Crystal record: B5NAs4 (Imm2)

B5NAs4 was modelled from Ga5NAs4 (Imm2; itself made from GaAs by substitution) by replacing Ga by B.

Method
The geometry is from r2SCAN (our DFT code, 500 eV cutoff) under symmetry constraints. Values from the hybrid HSE06 (our DFT code), PBEsol (our DFT code) and the machine-learned potential PET-OMat-S follow a separate relaxation.

Computing times, on virtual CPUs of a shared AMD EPYC server
Method | k-points | One run
r2SCAN (our DFT code) | 7×7×7 | 84 s on 1 CPU
PBEsol (our DFT code) | 7×7×7 | 47 s on 1 CPU
TM (VASP) | 7×7×7 | not given
r2SCAN (our DFT code, second run) | 7×7×7 | 44 s on 1 CPU
HSE06 (our DFT code) | 7×7×7 | 79 s on 6 CPUs
PET-OMat-S | n/a | under 1 s on 1 CPU
One run is the wall time to compute the 10-atom cell from scratch, at fixed geometry with those k-points, plus any analysis of its bands, orbitals and charges, which differs between methods.

A machine-learned potential finds that this structure, once disturbed, distorts and gains at least 69 meV per atom.

Properties
Property | r2SCAN | HSE06 | PBEsol | PET-OMat-S
Band gap (eV) | 0.56 | 1.04 | 0.22 | n/a
Formation energy (eV/atom) | −0.026 | −0.022 | 0.003 | 0.049
Volume per atom (Å³) | 12.00 | 11.87 | 11.85 | 12.22
Harmonic-mean electron mass (m_e) | 0.345 | 0.337 | n/a | n/a
Harmonic-mean hole mass (m_e) | 0.23 | 0.24 | n/a | n/a
Highest TO phonon at Γ (cm⁻¹) | 908 | n/a | 920 | 894

In r2SCAN the gap is indirect; the valence edge is mainly B p and As p.

Stability
At 0 K, r2SCAN finds it unstable, with imaginary vibration at the zone centre (down to 331i cm⁻¹).

Structure
The crystal is orthorhombic (Imm2). Its primitive cell in extended XYZ format, in Å:
10
Lattice="-3.2579 0 0 0 0 -4.5472 1.6289 -8.1016 -2.2736" pbc="T T T"
N -1.629 0 -3.298
B 0 0 -4.251
B -1.629 -1.296 -2.387
B 0 -3.247 -4.62
B -1.629 -4.854 -2.347
B 0 -6.805 -4.66
As 0 -1.501 -1.129
As -1.629 -3.131 -3.437
As 0 -4.971 -5.71
As -1.629 -6.6 -3.402